LiMn3F7 (C2/c)

The starting structure is that of NaCu3F7 (C2/c), with Cu replaced by Mn, and Na replaced by Li.

VASP relaxed the atoms and the lattice in PBE+U, with PBE PAW potentials (Li_sv, F, Mn_pv), a 520 eV cutoff, Gaussian smearing of 0.05 eV, U = 3.9 eV on Mn d and 4×4×4 k-points along the computed cell's own vectors. r2SCAN was run once at that geometry, with no U, from the same starting spins. The spins are collinear and spin–orbit coupling is left out, so no moment has an orbital part. An atom's moment is the part within a sphere round it, so the atoms' moments needn't add up to the cell's. In a test, such moments on V to Ni lay typically 0.2 to 0.4 μB from measured ordered moments. In a test, a search of spin orders like the one below ended with antiparallel spins for three in four known antiferromagnets, and with parallel ones for seven in eight ferromagnets.

Computing times, on virtual CPUs of a shared Intel Xeon server
Method | k-points | Work | Runs | Total CPU time
PBE+U (VASP) | 4×4×4 | 1 cell of 22 atoms, relaxed | 6 | 5.4 h
r2SCAN (VASP) | 4×4×4 | 1 cell of 22 atoms, fixed geometry | 1 | 2.7 h
A total includes any relaxation, mostly from another method's geometry, and further runs for band edges, spin states, other properties or references, whose cells and meshes can differ.

A machine-learned potential finds that the relaxed structure, once disturbed, distorts and gains about 62 meV per atom or more. The PBE+U formation energy is against the pure elements, each relaxed by the same method but with no U on Mn. It includes the fitted corrections of Wang et al. (2021) that the Materials Project uses: −0.462 eV for each F and −1.668 eV for each Mn. In a test on known compounds, such values lay typically 0.05 eV per atom from measured enthalpies, and over 0.18 in one case of ten. It doesn't show whether the crystal is stable against other compounds.

The crystal is monoclinic (C2/c). Its 22-atom cell in JSON:
{"lattice_angstrom": [[6.3562, -3.6982, -0.3074], [6.3562, 3.6982, -0.3074], [-4.0178, 0.0, 6.4779]], "species": ["Li", "Li", "F", "F", "F", "F", "F", "F", "F", "F", "F", "F", "F", "F", "F", "F", "Mn", "Mn", "Mn", "Mn", "Mn", "Mn"], "fractional": [[0.5, 0.5, 0.0], [0.5, 0.5, 0.5], [0.8962, 0.1038, 0.25], [0.1038, 0.8962, 0.75], [0.3582, 0.3312, 0.1142], [0.6688, 0.6418, 0.3858], [0.6418, 0.6688, 0.8858], [0.3312, 0.3582, 0.6142], [0.348, 0.9763, 0.1683], [0.0237, 0.652, 0.3317], [0.1423, 0.664, 0.966], [0.336, 0.8577, 0.534], [0.8577, 0.336, 0.034], [0.664, 0.1423, 0.466], [0.9763, 0.348, 0.6683], [0.652, 0.0237, 0.8317], [0.5, 0.0, 0.5], [0.0, 0.5, 0.0], [0.0, 0.0, 0.5], [0.0, 0.0, 0.0], [0.0, 0.5, 0.5], [0.5, 0.0, 0.0]]}

Spin moments in μB, in the same order of atoms:
PBE+U: 0.00 0.00 −0.01 −0.01 0.00 0.00 0.00 0.00 −0.02 0.02 −0.01 0.04 −0.01 0.04 0.02 −0.02 4.67 4.67 4.66 −4.66 −4.66 −4.67
r2SCAN: 0.00 0.00 −0.01 −0.01 −0.01 −0.01 −0.01 −0.01 −0.02 0.02 −0.01 0.05 −0.01 0.05 0.02 −0.02 4.61 4.61 4.59 −4.59 −4.60 −4.60

Net spin moment of the 22-atom cell: PBE+U gives 0.00 μB, r2SCAN gives 0.00 μB
Formation energy: PBE+U gives −2.883 eV/atom
Volume: PBE+U gives 13.43 Å³ per atom

In PBE+U the state given has antiparallel spins that cancel, and a gap at the computed k-points. Its spins started with sizes of 5 μB on Mn. The crystal was first relaxed from a start with parallel spins, and two other patterns of signs were then tried at that geometry. The lower lay 13 meV per atom of Mn below the first state, so it was relaxed in its turn and is the one given. The first had parallel spins, with a net moment of 30.00 μB for this cell. An order that wasn't tried may lie lower. The relaxation kept the symmetry of the atoms and their starting spins. Any distortions of under 0.02 Å were then averaged out.